Relaxed structures: GaAl7N8

One point defect at a time was put into GaAl7N8: Al vacancy (site 2 of 4); Al vacancy (site 3 of 4). The perfect cell has 48 atoms. Its lattice was held, and the atoms relaxed.

GaAl7N8 (Fmm2), relaxed in r2SCAN:
{"group": "Fmm2", "cell": {"a": 6.59, "b": 8.407, "c": 11.416}, "sites": [["Al", "4a", 0, 0, 0.4579], ["Al", "8b", 0.25, 0.25, 0.042], ["Al", "8c", 0, 0.2487, 0.2913], ["Al", "8d", 0.2494, 0, 0.2086], ["Ga", "4a", 0, 0, 0.9582], ["N", "4a", 0, 0, 0.2908], ["N", "4a", 0, 0, 0.7889], ["N", "8b", 0.25, 0.25, 0.2086], ["N", "8c", 0, 0.2437, 0.4581], ["N", "8d", 0.2472, 0, 0.5434]]}

GaAl7N8 (Fmm2), relaxed in PBEsol:
{"group": "Fmm2", "cell": {"a": 6.607, "b": 8.413, "c": 11.445}, "sites": [["Al", "4a", 0, 0, 0.4578], ["Al", "8b", 0.25, 0.25, 0.042], ["Al", "8c", 0, 0.2488, 0.2914], ["Al", "8d", 0.2492, 0, 0.2087], ["Ga", "4a", 0, 0, 0.9582], ["N", "4a", 0, 0, 0.2908], ["N", "4a", 0, 0, 0.7891], ["N", "8b", 0.25, 0.25, 0.2086], ["N", "8c", 0, 0.2435, 0.4581], ["N", "8d", 0.2475, 0, 0.5433]]}

GaAl7N8 (Fmm2), relaxed in r2SCAN+D4:
{"group": "Fmm2", "cell": {"a": 6.575, "b": 8.372, "c": 11.39}, "sites": [["Al", "4a", 0, 0, 0.4579], ["Al", "8b", 0.25, 0.25, 0.042], ["Al", "8c", 0, 0.2487, 0.2913], ["Al", "8d", 0.2494, 0, 0.2086], ["Ga", "4a", 0, 0, 0.9582], ["N", "4a", 0, 0, 0.2908], ["N", "4a", 0, 0, 0.7889], ["N", "8b", 0.25, 0.25, 0.2086], ["N", "8c", 0, 0.2438, 0.458], ["N", "8d", 0.2472, 0, 0.5434]]}

A neutral Al vacancy (site 2 of 4) in GaAl7N8 (Fmm2), 48-atom cell, spin-polarized, relaxed in r2SCAN:
47
Lattice="0 -4.2036 -5.7079 0 -4.2036 5.7079 -9.8852 -4.2036 0" pbc="T T T"
Al -4.908 -6.282 -5.231
Al -8.237 -8.151 -3.384
N -4.935 -6.31 -3.326
N -1.66 -6.302 -3.345
Al -1.636 -4.208 -3.319
N -8.238 -6.305 -3.163
N -9.869 -8.399 -2.382
N -6.607 -8.41 -2.413
Al -3.29 -6.318 -2.378
Al -0.012 -6.304 -2.418
N -3.295 -4.204 -2.405
Al -6.576 -6.308 -2.347
Al -0.015 -2.099 -2.347
N -6.419 -10.541 -0.58
N -0.171 -6.274 -0.58
Al -9.841 -8.643 -0.458
Al -3.295 -8.407 -0.484
N -3.316 -6.362 -0.476
N -6.557 -6.309 -0.464
Ga -3.295 -4.204 -0.472
Al -6.634 -3.968 -0.458
N -0.034 -2.098 -0.464
N -3.274 -2.045 -0.476
Ga -6.692 -8.652 -0.437
N -4.943 -8.402 0.497
N -1.647 -8.412 0.497
N -8.296 -8.239 0.501
Al -8.238 -6.305 0.481
Al -4.943 -6.33 0.478
Al -1.682 -6.328 0.477
N -8.179 -4.372 0.501
N -4.982 -4.224 0.488
N -1.608 -4.183 0.488
Al -1.647 -2.077 0.478
Al -8.238 -8.664 2.324
Al -4.954 -8.402 2.389
N -8.238 -6.305 2.398
N -4.93 -6.309 2.363
N -1.655 -6.3 2.382
Al -4.947 -4.211 2.379
Al -1.643 -4.196 2.379
N -9.868 -8.404 3.295
N -6.606 -8.415 3.326
Al -6.578 -6.306 3.29
Al -3.3 -6.293 3.33
N -3.295 -4.204 3.316
Ga -9.783 -8.162 5.27

A neutral Al vacancy (site 2 of 4) in GaAl7N8 (Fmm2), 48-atom cell, spin-polarized, relaxed in PBEsol (doubtful):
47
Lattice="0 -4.2064 -5.7223 0 -4.2064 5.7223 -9.9107 -4.2064 0" pbc="T T T"
Al -4.921 -6.312 -5.237
Al -8.261 -8.191 -3.379
N -1.666 -6.309 -3.357
N -4.95 -6.311 -3.323
Al -1.639 -4.203 -3.333
N -8.259 -6.31 -3.163
Al -9.906 -10.506 -2.438
N -9.9 -8.415 -2.406
N -6.616 -8.415 -2.412
Al -3.297 -6.316 -2.381
N -3.304 -4.206 -2.408
Al -6.593 -6.329 -2.334
Al -0.014 -2.084 -2.334
N -6.434 -10.578 -0.589
N -0.173 -6.248 -0.589
Al -9.883 -8.56 -0.473
Al -3.304 -8.413 -0.477
N -3.332 -6.365 -0.475
N -6.597 -6.248 -0.458
Ga -3.304 -4.206 -0.467
Al -6.635 -4.059 -0.473
N -0.01 -2.165 -0.458
N -3.275 -2.047 -0.475
Ga -6.686 -8.652 -0.447
N -4.953 -8.414 0.496
N -1.654 -8.412 0.496
N -8.299 -8.322 0.5
Al -8.259 -6.31 0.467
Al -4.978 -6.338 0.471
Al -1.686 -6.307 0.485
N -8.218 -4.298 0.5
N -4.974 -4.205 0.503
N -1.633 -4.207 0.503
Al -1.629 -2.075 0.471
Al -8.257 -8.635 2.343
Al -4.968 -8.416 2.389
N -8.259 -6.31 2.368
N -4.941 -6.31 2.365
N -1.657 -6.309 2.399
Al -4.957 -4.22 2.393
Al -1.65 -4.193 2.393
N -9.902 -8.411 3.31
N -6.618 -8.41 3.316
Al -6.612 -6.32 3.284
Al -3.31 -6.303 3.342
N -3.304 -4.206 3.333
Ga -9.832 -8.173 5.276

A neutral Al vacancy (site 2 of 4) in GaAl7N8 (Fmm2), 48-atom cell, spin-polarized, relaxed in r2SCAN+D4:
47
Lattice="0 -4.1861 -5.695 0 -4.1861 5.695 -9.8629 -4.1861 0" pbc="T T T"
Al -4.899 -6.259 -5.218
Al -8.219 -8.122 -3.376
N -4.924 -6.284 -3.318
N -1.656 -6.276 -3.337
Al -1.632 -4.19 -3.312
N -8.219 -6.279 -3.162
N -9.847 -8.365 -2.377
N -6.592 -8.375 -2.407
Al -3.283 -6.291 -2.372
Al -0.01 -6.277 -2.412
N -3.288 -4.186 -2.4
Al -6.562 -6.283 -2.344
Al -0.014 -2.089 -2.344
N -6.41 -10.498 -0.576
N -0.165 -6.247 -0.576
Al -9.819 -8.6 -0.457
Al -3.288 -8.372 -0.482
N -6.543 -6.281 -0.465
N -3.308 -6.335 -0.474
Ga -3.288 -4.186 -0.47
Al -6.619 -3.959 -0.457
N -0.033 -2.091 -0.465
N -3.267 -2.038 -0.474
Ga -6.677 -8.613 -0.436
N -4.932 -8.367 0.496
N -1.643 -8.378 0.496
N -8.277 -8.206 0.5
Al -8.219 -6.279 0.478
Al -4.933 -6.304 0.477
Al -1.676 -6.3 0.477
N -8.161 -4.352 0.5
N -4.97 -4.206 0.488
N -1.605 -4.166 0.488
Al -1.642 -2.069 0.477
Al -8.219 -8.622 2.319
Al -4.943 -8.368 2.383
N -8.219 -6.279 2.391
N -4.919 -6.282 2.358
N -1.651 -6.275 2.377
Al -4.936 -4.195 2.374
Al -1.639 -4.178 2.374
N -9.846 -8.369 3.288
N -6.591 -8.38 3.318
Al -6.565 -6.281 3.283
Al -3.292 -6.268 3.323
N -3.288 -4.186 3.309
Ga -9.762 -8.131 5.259

A neutral Al vacancy (site 3 of 4) in GaAl7N8 (Fmm2), 48-atom cell, spin-polarized, relaxed in r2SCAN:
47
Lattice="0 -4.2036 -5.7079 0 -4.2036 5.7079 -9.8852 -4.2036 0" pbc="T T T"
Al -4.944 -6.61 -5.125
Al -8.28 -8.458 -3.335
N -8.204 -6.285 -3.314
N -1.695 -6.273 -3.31
N -4.948 -6.216 -3.299
Al -1.687 -4.191 -3.316
N -3.326 -3.997 -2.453
Al -6.544 -6.586 -2.403
Al -3.355 -6.613 -2.41
Al -9.869 -6.324 -2.392
Al -0.029 -6.308 -2.391
N -0.036 -4.181 -2.391
N -6.726 -8.456 -2.307
Ga -3.283 -4.248 -0.558
N -9.877 -10.44 -0.486
Al -9.883 -8.409 -0.486
N -3.277 -6.31 -0.523
N -6.627 -6.232 -0.532
Al -6.61 -4.231 -0.549
N -0.022 -2.132 -0.484
N -6.561 -10.521 -0.412
Ga -6.552 -8.455 -0.401
Al -3.315 -8.436 -0.412
N -3.349 -2.027 -0.396
N -4.968 -4.254 0.338
Al -8.232 -10.517 0.495
N -8.27 -8.385 0.515
N -1.663 -8.381 0.516
Al -8.244 -6.327 0.458
Al -1.646 -6.311 0.462
Al -4.953 -6.174 0.478
N -8.225 -4.175 0.479
N -1.628 -4.176 0.483
Al -1.677 -2.124 0.499
N -4.916 -8.211 0.563
Al -4.953 -8.527 2.401
Al -8.201 -8.398 2.391
N -8.276 -6.27 2.356
N -1.616 -6.27 2.357
N -4.955 -6.188 2.376
Al -1.622 -4.261 2.38
N -9.854 -8.381 3.293
N -6.575 -8.236 3.29
Al -6.584 -6.181 3.337
Al -3.32 -6.163 3.343
N -3.136 -4.253 3.441
Ga -0.016 -4.217 5.225

A neutral Al vacancy (site 3 of 4) in GaAl7N8 (Fmm2), 48-atom cell, spin-polarized, relaxed in PBEsol:
47
Lattice="0 -4.2064 -5.7223 0 -4.2064 5.7223 -9.9107 -4.2064 0" pbc="T T T"
Al -4.955 -6.598 -5.139
Al -8.299 -8.457 -3.34
N -8.228 -6.293 -3.323
N -1.696 -6.281 -3.321
N -4.961 -6.215 -3.309
Al -1.687 -4.192 -3.325
N -3.331 -4.022 -2.453
Al -6.558 -6.575 -2.408
Al -3.365 -6.6 -2.417
Al -9.896 -6.322 -2.398
Al -0.027 -6.31 -2.397
N -0.035 -4.188 -2.397
N -6.739 -8.457 -2.313
Ga -3.294 -4.25 -0.554
N -9.902 -10.449 -0.487
Al -9.908 -8.411 -0.488
N -3.287 -6.323 -0.521
N -6.641 -6.237 -0.528
Al -6.625 -4.228 -0.544
N -0.02 -2.138 -0.485
N -6.58 -10.536 -0.419
Ga -6.573 -8.458 -0.406
Al -3.323 -8.433 -0.421
N -3.356 -2.027 -0.405
N -4.976 -4.253 0.35
Al -8.253 -10.522 0.494
N -8.291 -8.395 0.515
N -1.665 -8.392 0.514
Al -8.264 -6.325 0.461
Al -1.652 -6.314 0.463
Al -4.965 -6.178 0.488
N -8.248 -4.183 0.482
N -1.633 -4.183 0.483
Al -1.681 -2.116 0.495
N -4.932 -8.236 0.559
Al -4.967 -8.516 2.408
Al -8.224 -8.402 2.398
N -8.292 -6.281 2.364
N -1.626 -6.281 2.364
N -4.968 -6.219 2.381
Al -1.63 -4.256 2.384
N -9.882 -8.392 3.303
N -6.596 -8.26 3.303
Al -6.594 -6.185 3.342
Al -3.335 -6.168 3.348
N -3.153 -4.252 3.44
Ga -0.015 -4.215 5.238

A neutral Al vacancy (site 3 of 4) in GaAl7N8 (Fmm2), 48-atom cell, spin-polarized, relaxed in r2SCAN+D4:
47
Lattice="0 -4.1861 -5.695 0 -4.1861 5.695 -9.8629 -4.1861 0" pbc="T T T"
Al -4.934 -6.573 -5.114
Al -8.259 -8.417 -3.327
N -8.188 -6.262 -3.307
N -1.689 -6.251 -3.304
N -4.937 -6.19 -3.292
Al -1.682 -4.172 -3.309
Al -6.529 -6.551 -2.398
Al -3.348 -6.577 -2.405
Al -9.848 -6.294 -2.387
Al -0.027 -6.279 -2.386
N -0.035 -4.167 -2.386
N -3.317 -3.992 -2.445
N -6.707 -8.42 -2.306
Ga -3.277 -4.225 -0.552
N -9.855 -10.4 -0.485
Al -9.86 -8.372 -0.485
N -3.271 -6.287 -0.52
N -6.611 -6.21 -0.528
Al -6.594 -4.211 -0.544
N -0.021 -2.125 -0.483
N -6.548 -10.481 -0.415
Ga -6.538 -8.415 -0.404
Al -3.308 -8.399 -0.415
N -3.34 -2.022 -0.399
N -4.956 -4.235 0.346
Al -8.213 -10.47 0.493
N -8.251 -8.354 0.512
N -1.66 -8.35 0.514
Al -8.225 -6.297 0.458
Al -1.644 -6.281 0.462
Al -4.941 -6.149 0.48
N -8.207 -4.161 0.478
N -1.623 -4.162 0.482
Al -1.672 -2.11 0.496
N -4.905 -8.187 0.56
Al -4.942 -8.485 2.396
Al -8.184 -8.362 2.385
N -8.255 -6.248 2.352
N -4.944 -6.172 2.371
N -1.615 -6.248 2.353
Al -1.621 -4.237 2.374
N -9.834 -8.35 3.285
N -6.562 -8.212 3.285
Al -6.568 -6.156 3.329
Al -3.314 -6.139 3.334
N -3.134 -4.234 3.43
Ga -0.016 -4.195 5.213
